Relaxed structures from a DFT study of N on O's site in HfZrO4 (Cmmm)

They can include metastable forms and reference structures, such as a clean host or a free molecule. Learned potentials proposed many of the starting structures, and made any amorphous part.

A periodic cell (Hf24NO95Zr24, charge +4, atomic moments summing to 0.8 μB), relaxed in r2SCAN:
144
Lattice="-13.71 0 0 -6.855 -6.8707 9.7154 -6.855 6.8707 9.7154" pbc="T T T"
Zr -9.087 -0.99 1.63
Zr -3.42 0.006 1.643
N -10.867 0.615 1.835
O -11.49 0.339 3.036
O -15.728 -0.003 3.219
Hf -13.716 0.033 3.21
O -4.69 -0.011 3.257
Hf -6.69 0.146 3.337
O -8.777 -0.052 3.36
O -10.339 -2.122 4.792
O -13.581 -1.281 4.803
O -13.667 1.333 4.835
Zr -13.732 -3.42 4.862
Zr -6.892 -3.373 4.854
O -17.122 -2.129 4.869
O -6.76 -1.284 4.858
Zr -17.055 -0.014 4.905
Zr -10.21 -0.017 4.902
O -6.787 1.366 4.921
O -17.111 2.101 4.868
O -10.262 2.096 4.898
Hf -17.159 -3.487 6.431
O -5.522 -3.443 6.448
O -15.07 -3.429 6.478
O -12.37 -3.417 6.469
Hf -10.296 -3.402 6.489
O -8.205 -3.396 6.477
O -15.728 -0.052 6.479
Hf -13.65 0.041 6.463
O -11.581 0.014 6.468
O -8.899 -0.026 6.454
Hf -6.791 -0.01 6.513
O -4.712 -0.024 6.483
Hf -17.154 3.439 6.452
Hf -10.295 3.413 6.534
O -15.069 3.495 6.486
O -12.383 3.45 6.508
O -8.204 3.474 6.485
O -5.508 3.455 6.483
O -13.666 -5.51 8.022
O -17.085 2.057 8.041
O -6.756 -5.556 8.146
O -17.176 -4.856 8.111
O -10.274 -4.759 8.079
Zr -13.707 -3.381 8.086
Zr -6.849 -3.423 8.101
O -17.129 -2.185 8.102
O -10.281 -2.107 8.1
O -13.674 -1.295 8.082
O -6.815 -1.322 8.107
Zr -17.086 -0.056 8.098
Zr -10.256 0 8.107
O -6.844 1.329 8.092
O -13.724 1.361 8.104
O -10.258 2.111 8.126
Zr -6.867 3.442 8.089
Zr -13.745 3.497 8.098
O -10.284 4.77 8.107
O -13.655 5.604 8.091
O -6.722 5.583 8.144
O -17.186 4.753 8.162
Hf -13.56 -6.715 9.623
Hf -17.139 -3.463 9.638
O -11.574 -6.863 9.715
Hf -7.031 -6.867 9.718
O -15.07 -3.51 9.72
O -12.369 -3.451 9.707
O -19.201 -3.447 9.716
Hf -10.278 -3.439 9.714
O -8.194 -3.439 9.708
O -15.767 -0.062 9.717
Hf -20.533 0.017 9.717
O -18.443 -0.028 9.699
Hf -13.684 0.007 9.697
O -11.605 0.012 9.703
O -8.906 -0.007 9.703
Hf -17.196 3.236 9.682
O -19.231 3.333 9.696
O -12.377 3.471 9.711
Hf -10.272 3.454 9.729
O -8.198 3.498 9.726
O -8.945 6.851 9.706
O -15.122 3.635 9.809
O -20.535 -5.542 11.282
O -13.657 -5.536 11.34
O -10.27 -4.773 11.328
Zr -20.553 -3.407 11.334
Zr -13.704 -3.403 11.338
O -17.116 -2.259 11.332
O -10.281 -2.119 11.329
O -20.525 -1.308 11.326
O -13.686 -1.31 11.327
Zr -17.125 -0.123 11.327
Zr -10.242 -0.005 11.302
O -20.552 1.331 11.327
O -13.727 1.338 11.33
O -17.102 1.99 11.335
O -10.284 2.12 11.331
Zr -20.55 3.44 11.33
Zr -13.635 3.372 11.333
O -17.37 4.57 11.324
O -10.294 4.776 11.34
O -20.438 5.582 11.303
O -13.858 5.63 11.324
O -17.367 -4.966 11.456
O -21.906 -3.446 12.948
Hf -10.277 -3.446 12.943
O -15.757 -0.063 12.933
O -22.619 -0.008 12.932
Hf -20.529 0.017 12.938
O -11.614 0.008 12.914
Hf -10.271 3.442 12.943
O -21.91 3.489 12.935
O -15.123 3.642 12.855
O -15.07 -3.47 12.953
O -12.367 -3.451 12.959
O -19.217 -3.416 12.97
O -18.435 -0.026 12.965
Hf -13.686 0.003 12.957
O -19.239 3.347 12.969
Hf -17.206 3.254 12.987
O -12.377 3.464 12.955
Hf -17.149 -3.414 13.067
Zr -10.292 -0.017 14.476
O -10.266 2.094 14.546
Zr -20.573 -3.419 14.572
Zr -13.712 -3.383 14.582
O -17.131 -2.13 14.607
O -10.286 -2.118 14.56
O -20.53 -1.314 14.55
O -13.661 -1.289 14.584
Zr -17.041 -0.028 14.554
O -20.548 1.335 14.561
O -13.714 1.354 14.559
O -17.078 2.072 14.62
O -22.58 -0.04 16.122
Hf -20.463 -0.004 16.131
O -18.425 -0.01 16.153
O -15.725 -0.022 16.216
Hf -13.629 0.039 16.201
O -11.552 -0.004 16.188
Zr -23.78 -0.063 17.644
Zr -17.128 0.004 17.75
O -22.558 -0.01 19.349

A periodic cell (Hf12NO47Zr12, charge +2, atomic moments summing to 0.7 μB), relaxed in r2SCAN:
72
Lattice="6.855 -6.8707 0 -6.855 -6.8707 0 0 0 -9.7154" pbc="T T T"
O -1.411 -10.265 -9.692
O 1.32 -10.257 -9.703
Hf 0.067 -6.881 -9.712
O 2.126 -6.814 -9.694
O -1.387 -3.406 -9.714
Hf -0.064 -0.075 -9.711
N -4.655 -7.408 -9.396
O -4.004 -8.45 -8.803
O 0.056 -12.437 -8.136
Zr -0.029 -10.316 -8.095
O 3.418 -8.912 -8.072
O 0.014 -8.194 -8.088
Zr 3.471 -6.828 -8.072
O -0.092 -5.57 -8.063
O -3.445 -4.653 -8.108
O 3.43 -4.633 -8.095
Zr -0.04 -3.457 -8.097
O -0.048 -1.343 -8.062
Zr -3.116 -6.602 -8.022
O -1.407 -10.273 -6.484
O 1.322 -10.29 -6.476
Hf -6.772 -6.862 -6.484
O -4.68 -6.852 -6.544
O 2.147 -6.821 -6.462
O 4.82 -6.811 -6.466
O -1.374 -3.437 -6.462
O 1.357 -3.428 -6.499
Hf 3.397 -10.24 -6.446
O -2.012 -6.95 -6.36
Hf 0.085 -6.896 -6.446
Hf 3.397 -3.623 -6.301
O 0.048 -12.419 -4.859
O -3.465 -9.017 -4.878
Zr -3.486 -6.89 -4.869
O 0.046 -5.55 -4.856
O -3.461 -4.771 -4.884
Zr -0.019 -3.435 -4.855
O 0.049 -1.311 -4.854
Zr -0.015 -10.31 -4.845
O 3.42 -8.998 -4.81
O 0.058 -8.206 -4.836
Zr 3.513 -6.943 -4.836
O 3.418 -4.804 -4.781
O -1.38 -3.483 -3.253
O -1.368 -10.322 -3.228
O 1.322 -10.328 -3.223
Hf -3.456 -10.248 -3.209
Hf -6.814 -6.862 -3.224
O -4.73 -6.877 -3.2
O -2.057 -6.875 -3.25
Hf 0.062 -6.867 -3.238
O 2.123 -6.874 -3.245
O 4.811 -6.844 -3.213
Hf -3.461 -3.52 -3.228
O 1.328 -3.429 -3.23
O 3.417 -8.978 -1.661
Zr -3.289 -6.862 -1.68
Zr -0.027 -10.311 -1.606
O -3.421 -8.967 -1.639
O 0.029 -8.197 -1.613
Zr 3.423 -6.896 -1.635
O 0.007 -5.565 -1.623
O 3.402 -4.757 -1.644
Zr -0.046 -3.459 -1.627
O -0.021 -1.34 -1.638
O 0.108 -12.446 -1.546
O -3.487 -4.777 -1.547
Hf 3.361 -3.513 -0.099
Hf 3.39 -10.194 -0.01
O 4.782 -6.875 -0.004
O -2.02 -6.82 -0.026
O 1.293 -3.534 -0.012

A periodic cell (Hf12NO47Zr12, charge +5), relaxed in HSE06:
72
Lattice="6.855 -6.8707 0 -6.855 -6.8707 0 0 0 -9.7154" pbc="T T T"
O 4.728 -6.985 -9.702
O -1.391 -3.422 -9.69
O -1.446 -9.998 -9.538
O -0.09 -12.394 -8.113
Zr 0.131 -10.374 -8.092
O -3.728 -9.162 -8.109
O 3.336 -9.102 -8.093
Zr -2.05 -8.163 -8.12
O 0.016 -8.129 -8.114
Zr 3.342 -6.969 -8.092
O 0.017 -5.503 -8.094
O 3.435 -4.895 -8.101
Zr -0.018 -3.39 -8.096
O 0.107 -1.285 -8.124
N -4.408 -6.04 -7.968
O -3.695 -5.023 -7.974
O -4.662 -6.5 -6.815
O -1.44 -10.004 -6.657
O -1.969 -7.002 -6.481
O 4.758 -6.994 -6.512
Hf 6.725 -6.883 -6.475
Hf 3.298 -3.614 -6.46
O -1.387 -3.391 -6.498
O 1.315 -10.34 -6.441
O 2.162 -6.867 -6.429
Hf 0.143 -6.687 -6.405
O 1.262 -3.549 -6.445
Hf 3.418 -10.193 -6.331
O -0.037 -12.371 -4.916
Zr -0.089 -10.218 -4.855
O -3.536 -8.965 -4.947
O 0.087 -8.155 -4.887
Zr -3.312 -6.898 -4.894
O -3.409 -4.799 -4.873
O 0.122 -1.264 -4.881
O 3.392 -8.992 -4.771
Zr 3.539 -6.868 -4.81
O -0.016 -5.491 -4.803
O 3.498 -4.784 -4.805
Zr -0.061 -3.377 -4.828
O -2.033 -6.951 -3.32
Hf 0.126 -6.887 -3.257
O 2.168 -6.863 -3.252
O -4.642 -6.835 -3.256
O 1.248 -10.314 -3.233
Hf -3.494 -10.231 -3.248
O -1.389 -10.183 -3.237
O 4.853 -6.92 -3.223
Hf -6.732 -6.771 -3.235
Hf -3.502 -3.55 -3.219
O -1.402 -3.395 -3.228
O 1.29 -3.404 -3.236
Zr -3.194 -6.932 -1.739
Zr 3.479 -6.882 -1.68
O -0.052 -5.493 -1.703
O 3.49 -4.791 -1.685
O -0.014 -12.366 -1.553
Zr -0.082 -10.211 -1.621
O 3.391 -9.019 -1.64
O 0.045 -8.138 -1.603
O -3.468 -4.86 -1.551
Zr -0.058 -3.364 -1.645
O 0.13 -1.258 -1.584
O -3.524 -8.961 -1.55
Hf 3.411 -10.242 -0.101
Hf 0.127 -6.659 -0.084
O 1.31 -10.342 -0.029
O -2.023 -6.965 -0.002
O 2.137 -6.85 -0.045
Hf 6.649 -6.863 -0.003
O 1.263 -3.569 -0.038
Hf 3.297 -3.627 -0.029

A periodic cell (Hf12NO47Zr12, charge +4, net moment 1 μB), relaxed in HSE06:
72
Lattice="6.855 -6.8707 0 -6.855 -6.8707 0 0 0 -9.7154" pbc="T T T"
O -1.392 -3.441 -9.701
O -1.438 -10.101 -9.626
O -0.044 -12.382 -8.145
Zr 0.04 -10.336 -8.097
O -3.679 -9.163 -8.108
O 3.383 -9.092 -8.093
O -0.181 -8.101 -8.117
Zr -2.252 -7.866 -8.108
Zr 3.403 -6.979 -8.08
O 0.008 -5.509 -8.096
O 3.43 -4.894 -8.106
Zr -0.03 -3.389 -8.096
O 0.101 -1.276 -8.136
O -3.706 -4.961 -7.981
N -4.033 -6.237 -7.891
O -4.661 -6.523 -6.706
O -1.438 -10.109 -6.575
Hf -0.033 -13.703 -6.497
O 1.279 -10.258 -6.462
O 2.171 -6.901 -6.451
O 4.805 -6.935 -6.508
Hf 3.323 -3.622 -6.456
O 1.27 -3.533 -6.461
O -1.391 -3.408 -6.492
Hf 3.381 -10.263 -6.372
O -1.953 -6.939 -6.38
Hf 0.154 -6.705 -6.405
O -0.019 -12.366 -4.889
Zr -0.087 -10.222 -4.863
O -3.531 -8.985 -4.941
O 0.082 -8.15 -4.884
Zr -3.415 -6.903 -4.917
O 0.132 -1.255 -4.901
O 3.405 -9.007 -4.808
Zr 3.554 -6.902 -4.829
O 0.036 -5.485 -4.811
O -3.434 -4.797 -4.847
O 3.464 -4.808 -4.801
Zr -0.062 -3.367 -4.844
O -4.674 -6.857 -3.254
O -2.046 -6.929 -3.338
Hf 0.106 -6.883 -3.263
O 2.16 -6.902 -3.268
O 1.26 -10.292 -3.234
O -1.393 -10.197 -3.23
O 4.838 -6.938 -3.212
Hf -6.762 -6.788 -3.238
Hf -3.503 -3.516 -3.22
O -1.393 -3.393 -3.229
O 1.289 -3.388 -3.24
Hf 3.36 -3.383 -3.248
Zr -3.209 -6.929 -1.782
Zr 3.433 -6.918 -1.677
O -0.005 -5.491 -1.698
O 3.442 -4.813 -1.687
O 0.016 -12.372 -1.568
Zr -0.07 -10.22 -1.616
O -3.518 -8.962 -1.552
O 3.394 -9.038 -1.598
O 0.038 -8.135 -1.609
O -3.499 -4.867 -1.572
Zr -0.048 -3.365 -1.637
O 0.123 -1.262 -1.579
Hf 3.391 -10.316 -0.056
O -2.016 -6.884 -0.086
Hf 0.131 -6.681 -0.084
O 1.292 -10.28 -0.004
O 2.135 -6.889 -0.011
O 4.73 -6.949 -0.01
Hf 6.647 -6.852 -0.013
O 1.273 -3.551 -0.025
Hf 3.328 -3.627 -0.035

A periodic cell (Hf12NO47Zr12, charge +3, net moment 2 μB), relaxed in HSE06:
72
Lattice="6.855 -6.8707 0 -6.855 -6.8707 0 0 0 -9.7154" pbc="T T T"
O -1.397 -10.274 -9.692
O 1.315 -10.264 -9.706
O -2.09 -6.882 -9.699
Hf 0.045 -6.877 -9.714
Hf 6.665 -6.89 -9.708
O 2.104 -6.806 -9.695
O 1.306 -3.545 -9.711
N -4.663 -7.551 -9.404
O -4.081 -8.442 -8.751
O 0.059 -12.423 -8.138
Zr -0.022 -10.299 -8.093
O 3.409 -8.91 -8.083
O 0.012 -8.19 -8.081
Zr 3.433 -6.847 -8.062
O -0.206 -5.57 -8.062
O -3.41 -4.658 -8.091
O 3.438 -4.666 -8.098
Zr -0.053 -3.445 -8.093
O -0.056 -1.336 -8.09
Zr -3.015 -6.531 -7.932
O -4.63 -6.842 -6.598
O -1.396 -10.27 -6.488
O 1.315 -10.286 -6.479
Hf -6.774 -6.862 -6.493
O 2.165 -6.805 -6.451
O 4.812 -6.822 -6.478
O -1.359 -3.408 -6.452
O 1.35 -3.441 -6.515
Hf 3.396 -10.206 -6.429
Hf 0.114 -6.888 -6.435
O -2.005 -6.917 -6.327
Hf 3.402 -3.645 -6.315
O 0.067 -12.42 -4.858
O -3.479 -9.006 -4.903
Zr -3.538 -6.893 -4.868
O 0.058 -5.531 -4.855
O -3.464 -4.779 -4.889
Zr -0.009 -3.428 -4.853
O 0.092 -1.306 -4.859
Zr -0.01 -10.305 -4.846
O 3.423 -8.982 -4.799
O 0.067 -8.207 -4.843
Zr 3.547 -6.933 -4.828
O 3.441 -4.809 -4.783
O -2.061 -6.886 -3.308
Hf 0.072 -6.858 -3.252
O 2.133 -6.87 -3.261
O -1.35 -10.304 -3.235
O 1.318 -10.329 -3.221
Hf -3.447 -10.229 -3.231
Hf -6.809 -6.864 -3.215
O -4.698 -6.881 -3.171
O 4.805 -6.879 -3.197
Hf -3.45 -3.529 -3.229
O -1.355 -3.453 -3.247
O 1.326 -3.426 -3.224
O 3.405 -8.981 -1.655
Zr -3.2 -6.874 -1.73
Zr 3.377 -6.918 -1.656
O 3.418 -4.786 -1.677
O 0.064 -12.427 -1.556
Zr -0.017 -10.299 -1.613
O -3.413 -8.976 -1.615
O -0.001 -8.189 -1.615
O -0.043 -5.556 -1.621
Zr -0.031 -3.445 -1.62
O 0.031 -1.325 -1.588
O -3.454 -4.81 -1.547
Hf 3.389 -3.596 -0.129
Hf 3.396 -10.202 -0.019
O 4.713 -6.843 -0.011
O -1.37 -3.388 -0.005

A periodic cell (Hf12NO47Zr12, charge +2, net moment 1 μB), relaxed in HSE06:
72
Lattice="6.855 -6.8707 0 -6.855 -6.8707 0 0 0 -9.7154" pbc="T T T"
O -1.316 -10.352 -9.693
Hf -0.032 -6.851 -9.701
O 2.03 -6.872 -9.711
O 1.351 -3.465 -9.708
Hf 6.605 -6.623 -9.597
Zr 0.024 -10.214 -8.083
O -3.452 -8.96 -8.133
O 3.411 -8.997 -8.103
O -0.031 -8.139 -8.086
Zr 3.355 -6.9 -8.08
O -0.044 -5.499 -8.108
O -3.464 -4.821 -8.127
O 3.438 -4.79 -8.1
Zr 0.004 -3.366 -8.105
O -0.012 -1.247 -8.143
O 0.035 -12.346 -8.018
Zr -3.256 -6.896 -7.96
O -1.332 -10.258 -6.489
O 1.344 -10.269 -6.472
O -4.736 -6.892 -6.516
O 4.774 -6.897 -6.509
Hf 0.064 -6.778 -6.467
Hf -3.425 -3.45 -6.478
Hf 3.428 -3.455 -6.487
O -1.327 -3.395 -6.486
O 1.325 -3.398 -6.478
Hf 0.016 -0.035 -6.469
O -2.057 -6.867 -6.45
O 2.106 -6.865 -6.446
O 0.001 -12.383 -4.878
Zr -0.003 -10.241 -4.872
O -3.432 -8.99 -4.867
O 3.442 -8.997 -4.859
O 0.011 -8.161 -4.884
Zr 3.512 -6.902 -4.857
O -3.396 -4.78 -4.866
O 3.462 -4.792 -4.881
Zr -3.484 -6.892 -4.849
O -0.013 -5.5 -4.84
Zr -0.007 -3.388 -4.847
O 0.01 -1.278 -4.816
Hf 0.011 -13.58 -3.291
O -1.317 -10.309 -3.259
O -2.085 -6.906 -3.3
Hf 0.025 -6.883 -3.276
O 2.092 -6.881 -3.285
O -4.762 -6.825 -3.289
Hf 3.45 -3.472 -3.258
O 1.334 -10.304 -3.243
O 4.793 -6.921 -3.187
Hf -3.426 -3.461 -3.238
O -1.309 -3.351 -3.179
O 1.345 -3.429 -3.24
Zr -3.326 -6.933 -1.721
O -0.079 -12.366 -1.613
Zr 0.004 -10.253 -1.624
O -3.315 -9.024 -1.643
O 3.381 -8.999 -1.627
O -0.044 -8.165 -1.617
Zr 3.332 -6.902 -1.641
O -0.014 -5.541 -1.633
O -3.446 -4.823 -1.606
O 3.405 -4.801 -1.63
Zr 0.057 -3.545 -1.612
O 0.486 -1.194 -1.43
N -5.325 -7.425 -0.777
O 1.334 -10.296 -0.005
O -2.187 -6.87 -0.008
O 4.661 -6.928 -0.022
Hf -3.42 -3.452 -0.013
Hf 3.45 -3.469 -0.013
O -1.314 -3.378 -0.04

A periodic cell (Hf12NO47Zr12, charge +1, net moment 2 μB), relaxed in HSE06:
72
Lattice="6.855 -6.8707 0 -6.855 -6.8707 0 0 0 -9.7154" pbc="T T T"
O -0.013 -12.418 -8.115
Zr -0.004 -10.304 -8.099
O 3.412 -8.98 -8.094
O -3.439 -8.947 -8.115
O -0.004 -8.195 -8.091
Zr 3.375 -6.871 -8.078
O -0.004 -5.546 -8.091
O -3.439 -4.795 -8.115
O 3.412 -4.761 -8.094
Zr -0.004 -3.437 -8.098
O -0.013 -1.323 -8.116
Zr -3.237 -6.871 -8.02
O -1.343 -10.299 -6.482
O 1.328 -10.315 -6.481
Hf 3.417 -10.308 -6.476
Hf -6.83 -6.87 -6.488
O -4.725 -6.871 -6.526
Hf 0.054 -6.87 -6.464
O 4.777 -6.871 -6.504
O -1.344 -3.442 -6.482
O 1.328 -3.426 -6.481
Hf 3.417 -3.434 -6.476
O -2.058 -6.871 -6.421
O 2.113 -6.871 -6.445
O 0.023 -12.421 -4.859
Zr -0.01 -10.311 -4.861
O -3.441 -8.967 -4.86
O 3.436 -8.981 -4.86
O 0.023 -8.203 -4.86
Zr -3.507 -6.871 -4.858
Zr 3.508 -6.871 -4.86
O 0.023 -5.538 -4.86
O -3.441 -4.775 -4.86
O 3.436 -4.76 -4.86
Zr -0.011 -3.431 -4.861
O 0.023 -1.321 -4.859
O -2.055 -6.871 -3.303
Hf 0.055 -6.871 -3.255
O 2.114 -6.871 -3.274
O -1.342 -10.301 -3.238
O 1.327 -10.314 -3.239
Hf 3.417 -10.309 -3.244
Hf -6.828 -6.87 -3.229
O -4.723 -6.871 -3.192
O 4.778 -6.871 -3.216
O -1.342 -3.44 -3.238
O 1.327 -3.427 -3.239
Hf 3.417 -3.433 -3.244
Zr -3.229 -6.871 -1.699
O -0.013 -12.419 -1.602
Zr -0.005 -10.304 -1.62
O 3.412 -8.981 -1.626
O -3.435 -8.947 -1.606
O -0.006 -8.196 -1.629
Zr 3.376 -6.871 -1.642
O -0.006 -5.545 -1.629
O -3.435 -4.794 -1.606
O 3.411 -4.761 -1.626
Zr -0.005 -3.437 -1.62
O -0.013 -1.323 -1.602
O -1.344 -10.308 -0.002
O 1.328 -10.298 -0.002
Hf 3.418 -10.299 -0.002
N -4.86 -6.871 -0.011
O -2.06 -6.871 0
Hf 0.03 -6.87 -0.003
O 2.075 -6.871 -0.003
O 4.657 -6.871 -0.002
Hf 6.647 -6.87 0
O -1.344 -3.433 -0.002
O 1.328 -3.444 -0.002
Hf 3.419 -3.443 -0.002

A periodic cell (Hf12NO47Zr12, net moment 1 μB), relaxed in HSE06:
72
Lattice="6.855 -6.8707 0 -6.855 -6.8707 0 0 0 -9.7154" pbc="T T T"
N -4.779 -6.859 -9.714
O -0.032 -12.396 -8.097
Zr -0.007 -10.295 -8.096
O -3.434 -8.957 -8.105
O 3.421 -8.968 -8.093
O 0.008 -8.189 -8.092
Zr -3.359 -6.86 -8.08
Zr 3.419 -6.86 -8.086
O 0.007 -5.53 -8.091
O -3.433 -4.762 -8.105
O 3.422 -4.751 -8.093
Zr -0.007 -3.423 -8.095
O -0.031 -1.323 -8.097
Hf -3.435 -10.292 -6.474
O -1.341 -10.282 -6.475
O 1.329 -10.304 -6.479
Hf 3.42 -10.298 -6.474
Hf -6.834 -6.859 -6.482
O -4.748 -6.859 -6.48
Hf 0.019 -6.859 -6.469
O 2.106 -6.859 -6.467
O 4.769 -6.86 -6.48
O -1.341 -3.435 -6.475
O 1.329 -3.415 -6.479
O -2.063 -6.86 -6.435
O 0.001 -12.402 -4.857
Zr -0.005 -10.296 -4.857
O -3.437 -8.966 -4.857
O 3.427 -8.969 -4.857
O 0.028 -8.194 -4.857
Zr -3.436 -6.86 -4.857
Zr 3.455 -6.859 -4.857
O 0.027 -5.524 -4.857
O -3.436 -4.752 -4.857
O 3.428 -4.75 -4.857
Zr -0.005 -3.422 -4.857
O 0.002 -1.317 -4.857
O -2.063 -6.86 -3.279
Hf -3.435 -10.292 -3.24
O -1.341 -10.283 -3.239
O 1.329 -10.304 -3.235
Hf 3.42 -10.298 -3.24
Hf -6.834 -6.859 -3.232
O -4.748 -6.859 -3.234
Hf 0.019 -6.859 -3.245
O 2.106 -6.859 -3.248
O 4.769 -6.86 -3.234
O -1.341 -3.435 -3.239
O 1.329 -3.415 -3.235
O -0.032 -12.396 -1.618
Zr -0.007 -10.294 -1.619
O -3.433 -8.957 -1.61
O 3.421 -8.968 -1.621
O 0.008 -8.189 -1.623
Zr -3.359 -6.86 -1.634
Zr 3.418 -6.86 -1.628
O 0.007 -5.53 -1.623
O -3.432 -4.762 -1.61
O 3.422 -4.751 -1.621
Zr -0.007 -3.424 -1.619
O -0.031 -1.323 -1.617
O -1.342 -10.289 0.001
O 1.328 -10.297 0.001
Hf 3.421 -10.291 0.001
O -2.054 -6.86 0.001
Hf 0.022 -6.859 0.001
O 2.095 -6.859 0.001
O 4.716 -6.86 0.001
Hf 6.787 -6.859 0
O -1.342 -3.429 0.001
O 1.328 -3.423 0.001
Hf 3.421 -3.429 0.001

A periodic cell (Hf12NO47Zr12, charge -1), relaxed in HSE06:
72
Lattice="6.855 -6.8707 0 -6.855 -6.8707 0 0 0 -9.7154" pbc="T T T"
O -0.041 -12.402 -8.085
Zr -0.01 -10.309 -8.098
O -3.394 -8.993 -8.078
O 3.425 -8.98 -8.105
O 0.006 -8.204 -8.098
Zr -3.476 -6.872 -8.143
Zr 3.439 -6.872 -8.108
O 0.006 -5.537 -8.098
O 3.425 -4.763 -8.106
O -3.394 -4.75 -8.078
Zr -0.01 -3.425 -8.097
O -0.041 -1.337 -8.084
O -1.328 -10.306 -6.468
O 1.337 -10.311 -6.486
Hf -6.854 -6.868 -6.478
O -4.773 -6.871 -6.467
Hf -0.014 -6.868 -6.482
O 2.094 -6.87 -6.484
O 4.756 -6.871 -6.472
Hf -3.423 -3.433 -6.48
O -1.328 -3.436 -6.468
O 1.337 -3.431 -6.487
Hf 3.432 -3.441 -6.479
O -2.072 -6.871 -6.444
O -0.008 -12.407 -4.861
Zr 0.015 -10.304 -4.86
O -3.437 -8.987 -4.86
O 3.428 -8.973 -4.86
O 0.028 -8.205 -4.86
Zr -3.406 -6.872 -4.858
Zr 3.409 -6.872 -4.86
O 0.028 -5.535 -4.86
O -3.436 -4.756 -4.86
O 3.428 -4.769 -4.86
Zr 0.015 -3.436 -4.859
O -0.008 -1.333 -4.86
O -1.328 -10.305 -3.251
O -4.773 -6.871 -3.253
O -2.071 -6.871 -3.276
O -1.328 -3.436 -3.252
O 1.337 -10.31 -3.233
Hf -6.853 -6.871 -3.24
Hf -0.012 -6.871 -3.239
O 2.094 -6.871 -3.235
O 4.756 -6.87 -3.249
Hf -3.422 -3.432 -3.238
O 1.337 -3.431 -3.233
Hf 3.433 -3.44 -3.238
O -0.041 -12.403 -1.635
Zr -0.009 -10.309 -1.623
O -3.394 -8.993 -1.642
O 3.425 -8.98 -1.615
O 0.007 -8.204 -1.622
Zr -3.474 -6.872 -1.574
Zr 3.442 -6.872 -1.613
O 0.006 -5.537 -1.622
O 3.426 -4.763 -1.614
O -3.394 -4.75 -1.642
Zr -0.008 -3.429 -1.622
O -0.041 -1.337 -1.635
Hf -3.433 -10.282 -0.002
O -1.335 -10.296 -0.002
O 1.33 -10.325 -0.002
Hf -6.803 -6.866 -0.003
N -4.755 -6.872 -0.002
O -2.068 -6.871 -0.003
Hf -0.002 -6.867 -0.002
O 2.094 -6.871 -0.003
O 4.744 -6.873 -0.002
Hf -3.434 -3.462 -0.002
O -1.335 -3.444 -0.003
O 1.331 -3.416 -0.002

A periodic cell (Hf12NO47Zr12, charge +1), relaxed in HSE06:
72
Lattice="6.855 -6.8707 0 -6.855 -6.8707 0 0 0 -9.7154" pbc="T T T"
O -1.385 -10.265 -9.691
O 1.314 -10.267 -9.704
Hf 0.056 -6.87 -9.709
O 4.781 -6.874 -9.706
O -2.014 -6.773 -9.712
O 2.142 -6.826 -9.696
O -1.367 -3.422 -9.707
Hf 0.019 -0.08 -9.685
N -4.646 -7.323 -9.548
O -4.005 -8.469 -8.829
O 0.036 -12.425 -8.108
Zr -0.019 -10.318 -8.094
O 3.426 -8.912 -8.07
O 0.027 -8.206 -8.095
Zr 3.481 -6.826 -8.082
O -0.014 -5.554 -8.06
O -3.473 -4.671 -8.113
O 3.43 -4.629 -8.097
Zr -0.015 -3.454 -8.1
Zr -3.275 -6.652 -8.045
O -0.058 -1.36 -8.047
O -1.391 -10.262 -6.489
O 1.315 -10.3 -6.469
Hf 3.406 -10.255 -6.455
Hf -6.79 -6.872 -6.465
O -4.703 -6.853 -6.476
Hf 0.062 -6.899 -6.46
O 2.146 -6.835 -6.464
O 4.793 -6.816 -6.459
O -1.357 -3.455 -6.471
O 1.346 -3.421 -6.482
O -2.044 -6.958 -6.431
Hf 3.398 -3.598 -6.316
O 0.026 -12.412 -4.85
O -3.447 -9.008 -4.872
O 0.027 -5.549 -4.859
O -3.438 -4.775 -4.877
Zr -0.026 -3.443 -4.855
Zr -0.014 -10.313 -4.846
O 3.426 -8.993 -4.822
O 0.052 -8.219 -4.841
Zr -3.423 -6.889 -4.838
Zr 3.479 -6.941 -4.832
O 3.422 -4.805 -4.816
O 0.016 -1.329 -4.84
O -1.368 -3.485 -3.252
Hf -3.45 -10.272 -3.208
O -1.346 -10.342 -3.229
O 1.314 -10.325 -3.227
Hf -6.812 -6.867 -3.214
O -4.721 -6.871 -3.212
O -2.06 -6.89 -3.241
Hf 0.037 -6.877 -3.234
O 2.132 -6.871 -3.234
O 4.795 -6.833 -3.22
Hf -3.458 -3.508 -3.224
O 1.317 -3.436 -3.237
O -3.38 -8.971 -1.68
O 3.426 -8.965 -1.655
Zr -0.023 -10.312 -1.603
O 0.028 -8.211 -1.607
Zr -3.345 -6.866 -1.601
Zr 3.451 -6.871 -1.619
O 0.014 -5.557 -1.631
O -3.484 -4.771 -1.557
O 3.405 -4.748 -1.625
Zr -0.042 -3.46 -1.627
O -0.041 -1.354 -1.634
O 0.112 -12.44 -1.541
Hf 3.367 -3.442 -0.074
Hf 3.403 -10.196 -0.007
O 1.28 -3.541 -0.029
